Relaxed structures: Fe3PO7

Biaxial strain was applied to Fe3PO7 in the (0001) plane. Positive strain is tensile. The atoms and the rest of the lattice relaxed, so that the only stress is the imposed one.

Fe3PO7 (R3m), spin-polarized, not the ground state, relaxed in PBE (GPAW):
{"group": "R3m", "cell": {"a": 8.182, "c": 7.009}, "sites": [["Fe", "9b", 0.2027, 0.4054, 0.2528], ["O", "3a", 0, 0, 0.7697], ["O", "9b", 0.0805, 0.5403, 0.1499], ["O", "9b", 0.1043, 0.2086, 0.0626], ["P", "3a", 0, 0, 0.9966]]}

Fe3PO7 (R3m), -2.4% biaxial strain in the (0001) plane, spin-polarized, not the ground state, relaxed in PBE (GPAW):
{"group": "R3m", "cell": {"a": 7.989, "c": 7.174}, "sites": [["Fe", "9b", 0.2004, 0.4007, 0.2569], ["O", "3a", 0, 0, 0.7708], ["O", "9b", 0.0804, 0.5402, 0.1513], ["O", "9b", 0.1064, 0.2129, 0.0582], ["P", "3a", 0, 0, 0.9921]]}

Fe3PO7 (R3m), -1.2% biaxial strain in the (0001) plane, spin-polarized, not the ground state, relaxed in PBE (GPAW):
{"group": "R3m", "cell": {"a": 8.087, "c": 7.09}, "sites": [["Fe", "9b", 0.2016, 0.4033, 0.2548], ["O", "3a", 0, 0, 0.7703], ["O", "9b", 0.0805, 0.5403, 0.1504], ["O", "9b", 0.1053, 0.2107, 0.0605], ["P", "3a", 0, 0, 0.9945]]}

Fe3PO7 (R3m), +1.2% biaxial strain in the (0001) plane, spin-polarized, not the ground state, relaxed in PBE (GPAW):
{"group": "R3m", "cell": {"a": 8.284, "c": 6.924}, "sites": [["Fe", "9b", 0.2037, 0.4073, 0.2507], ["O", "3a", 0, 0, 0.7689], ["O", "9b", 0.0807, 0.5404, 0.1494], ["O", "9b", 0.1033, 0.2065, 0.0647], ["P", "3a", 0, 0, 0.9987]]}

Fe3PO7 (R3m), +2.4% biaxial strain in the (0001) plane, spin-polarized, not the ground state, relaxed in PBE (GPAW):
{"group": "R3m", "cell": {"a": 8.382, "c": 6.844}, "sites": [["Fe", "9b", 0.2045, 0.4089, 0.2487], ["O", "3a", 0, 0, 0.768], ["O", "9b", 0.0808, 0.5404, 0.1493], ["O", "9b", 0.1023, 0.2046, 0.0665], ["P", "3a", 0, 0, 0.0006]]}

Fe3PO7 (R3m), +2.4% biaxial strain in the (0001) plane, other dimensions held, spin-polarized, not the ground state, relaxed in PBE (GPAW):
{"group": "R3m", "cell": {"a": 8.382, "c": 7.014}, "sites": [["Fe", "9b", 0.2035, 0.4071, 0.2486], ["O", "3a", 0, 0, 0.7727], ["O", "9b", 0.0831, 0.5415, 0.1473], ["O", "9b", 0.1022, 0.2045, 0.0671], ["P", "3a", 0, 0, 0.0001]]}
